Relaxed structures: LaSc5Rh4

Films of LaSc5Rh4 were cut with (110) or (101) faces. Each has the bulk's composition, and bare surfaces. Indices refer to the conventional cell of the ordered crystal (P4/mmm). The in-plane lattice was held at the bulk's, and all atoms relaxed.

LaSc5Rh4 (P4/mmm), relaxed in PBEsol:
{"group": "P4/mmm", "cell": {"a": 3.208, "c": 18.014}, "sites": [["La", "1a", 0, 0, 0], ["Rh", "2g", 0, 0, 0.2337], ["Rh", "2g", 0, 0, 0.4118], ["Sc", "1d", 0.5, 0.5, 0.5], ["Sc", "2h", 0.5, 0.5, 0.1495], ["Sc", "2h", 0.5, 0.5, 0.3237]]}

The (110) surface of LaSc5Rh4 (P4/mmm), 9.1 Å film, relaxed in r2SCAN:
40
Lattice="18.4097 0 0 0 4.5658 0 0 0 19.8047" pbc="T T F"
La 0 2.283 6.296
Sc 2.94 0 6.44
Sc 15.469 0 6.44
Sc 6.041 0 6.458
Sc 9.205 0 6.466
Sc 12.369 0 6.458
Rh 4.4 2.283 6.663
Rh 7.611 2.283 6.678
Rh 10.799 2.283 6.678
Rh 14.01 2.283 6.663
La 0 0 8.37
Rh 4.321 0 8.738
Rh 7.591 0 8.743
Rh 10.819 0 8.743
Rh 14.088 0 8.738
Sc 2.812 2.283 8.71
Sc 15.598 2.283 8.71
Sc 6 2.283 8.769
Sc 9.205 2.283 8.767
Sc 12.41 2.283 8.769
Sc 6 0 11.036
Sc 9.205 0 11.037
Sc 12.41 0 11.036
Sc 2.812 0 11.094
Sc 15.598 0 11.094
Rh 4.321 2.283 11.067
Rh 7.591 2.283 11.061
Rh 10.819 2.283 11.061
Rh 14.088 2.283 11.067
La 0 2.283 11.435
Rh 4.4 0 13.142
Rh 7.611 0 13.127
Rh 10.799 0 13.127
Rh 14.01 0 13.142
Sc 6.041 2.283 13.347
Sc 9.205 2.283 13.338
Sc 12.369 2.283 13.347
Sc 2.94 2.283 13.365
Sc 15.469 2.283 13.365
La 0 0 13.509

The (110) surface of LaSc5Rh4 (P4/mmm), 9.1 Å film, relaxed in PBEsol:
40
Lattice="18.0137 0 0 0 4.5365 0 0 0 19.8047" pbc="T T F"
La 0 2.268 6.382
Sc 2.808 0 6.474
Sc 5.879 0 6.477
Sc 9.007 0 6.482
Sc 12.135 0 6.477
Sc 15.206 0 6.474
Rh 4.255 2.268 6.69
Rh 7.431 2.268 6.698
Rh 10.582 2.268 6.698
Rh 13.758 2.268 6.69
La 0 0 8.482
Rh 4.192 0 8.741
Rh 7.414 0 8.745
Rh 10.6 0 8.745
Rh 13.822 0 8.741
Sc 2.68 2.268 8.731
Sc 15.334 2.268 8.731
Sc 5.839 2.268 8.779
Sc 9.007 2.268 8.777
Sc 12.175 2.268 8.779
Sc 5.839 0 11.025
Sc 9.007 0 11.028
Sc 12.175 0 11.025
Sc 2.68 0 11.074
Sc 15.334 0 11.074
Rh 4.192 2.268 11.063
Rh 7.414 2.268 11.06
Rh 10.6 2.268 11.06
Rh 13.822 2.268 11.063
La 0 2.268 11.323
Rh 4.255 0 13.115
Rh 7.431 0 13.107
Rh 10.582 0 13.107
Rh 13.758 0 13.115
Sc 2.808 2.268 13.33
Sc 5.879 2.268 13.328
Sc 9.007 2.268 13.323
Sc 12.135 2.268 13.328
Sc 15.206 2.268 13.33
La 0 0 13.423

The (101) surface of LaSc5Rh4 (P4/mmm), 12.6 Å film, relaxed in r2SCAN:
40
Lattice="18.6906 0 0 0 3.2285 0 0 0 25.0754" pbc="T T F"
Sc 2.394 1.614 6.741
Rh 10.596 0 6.868
Rh 13.88 0 7.433
La 18.186 0 7.431
Sc 5.552 1.614 7.399
Sc 8.836 1.614 7.762
Sc 11.986 1.614 8.362
Rh 3.699 0 8.469
Sc 15.147 1.614 8.845
Rh 6.852 0 9.049
Rh 10.037 0 9.706
Sc 1.849 1.614 9.806
Rh 13.308 0 10.294
Sc 5.002 1.614 10.464
La 17.544 0 10.937
Sc 8.193 1.614 10.948
Sc 11.384 1.614 11.497
Rh 3.078 0 11.673
Sc 14.529 1.614 12.064
Rh 6.317 0 12.267
Rh 9.501 0 12.808
Sc 1.289 1.614 13.012
Rh 12.74 0 13.403
Sc 4.435 1.614 13.578
La 16.965 0 14.138
Sc 7.625 1.614 14.127
Sc 10.816 1.614 14.611
Rh 2.511 0 14.781
Sc 13.969 1.614 15.269
Rh 5.781 0 15.37
Rh 8.966 0 16.026
Sc 0.672 1.614 16.23
Rh 12.119 0 16.607
Sc 3.833 1.614 16.714
Sc 6.982 1.614 17.313
Rh 1.938 0 17.643
La 16.323 0 17.644
Sc 10.267 1.614 17.676
Rh 5.222 0 18.207
Sc 13.424 1.614 18.334

The (101) surface of LaSc5Rh4 (P4/mmm), 12.6 Å film, relaxed in PBEsol:
40
Lattice="18.2971 0 0 0 3.2078 0 0 0 25.0754" pbc="T T F"
Sc 2.319 1.604 6.779
Rh 10.403 0 6.913
Sc 5.406 1.604 7.431
Rh 13.637 0 7.472
La 17.82 0 7.563
Sc 8.645 1.604 7.788
Sc 11.77 1.604 8.4
Rh 3.574 0 8.515
Sc 14.898 1.604 8.89
Rh 6.689 0 9.086
Rh 9.836 0 9.725
Sc 1.726 1.604 9.831
Rh 13.078 0 10.314
Sc 4.855 1.604 10.48
La 17.193 0 10.906
Sc 8.018 1.604 10.959
Sc 11.18 1.604 11.504
Rh 2.966 0 11.691
Sc 14.302 1.604 12.072
Rh 6.167 0 12.272
Rh 9.318 0 12.803
Sc 1.183 1.604 13.004
Rh 12.519 0 13.384
Sc 4.305 1.604 13.571
Sc 7.467 1.604 14.116
La 16.589 0 14.169
Sc 10.63 1.604 14.595
Rh 2.407 0 14.762
Sc 13.759 1.604 15.244
Rh 5.649 0 15.35
Rh 8.796 0 15.99
Sc 0.587 1.604 16.186
Rh 11.911 0 16.561
Sc 3.715 1.604 16.675
Sc 6.84 1.604 17.287
La 15.962 0 17.512
Rh 1.849 0 17.604
Sc 10.079 1.604 17.645
Rh 5.083 0 18.163
Sc 13.167 1.604 18.296
